Tetragonal HfCo2Ge from first principles

HfCo2Ge was derived from HfCo2Si (P4/mmm; itself made from OsSi by substitution) by replacing Si by Ge.

The geometry is from PBEsol (VASP, 500 eV cutoff) under symmetry constraints. Single-point runs followed with r2SCAN (GPAW). Values from the machine-learned potential MACE-MPA-0 and LDA (GPAW) follow a separate relaxation.

Computing times, on virtual CPUs of a shared server
Method | k-points | One run
PBEsol (VASP) | 15×15×6 | not given
LDA (GPAW) | 15×15×6 | 2.4 min on 2 CPUs
r2SCAN (GPAW) | 15×15×6 | 2.9 min on 4 CPUs
MACE-MPA-0 | n/a | under 1 s on 1 CPU
One run is the wall time to compute the 4-atom cell from scratch, at fixed geometry with those k-points, plus any analysis of its bands, orbitals and charges, which differs between methods.

The cell's proportions changed by 32% as it relaxed. The density of states is a broadened average over interpolated bands, and can be 20% or more from the value at the Fermi level itself. The properties listed below are for a state with no moment on Co.

The crystal is tetragonal (P4/mmm). Its primitive cell in extended XYZ format, in Å:
4
Lattice="2.2052 0 2.2052 2.2052 0 -2.2052 0 5.5186 0" pbc="T T T"
Ge 2.205 0 0
Co 0 4.245 0
Co 0 1.274 0
Hf 2.205 2.759 0

Method | Formation energy (eV/atom) | Volume per atom (Å³) | Bulk modulus (GPa) | Density of states within 0.4 eV of E_F (states/eV per atom)
PBEsol | −0.352 | 13.42 | n/a | 0.81
MACE-MPA-0 | −0.280 | 13.99 | 146 | n/a
r2SCAN | n/a | n/a | n/a | 0.71
LDA | −0.378 | 13.12 | n/a | 0.78

It has no band gap in PBEsol, and the states at the Fermi level are mainly Co d.

At 0 K, MACE-MPA-0 finds it unstable, with imaginary vibration in a supercell of 16 atoms (down to 61i cm⁻¹).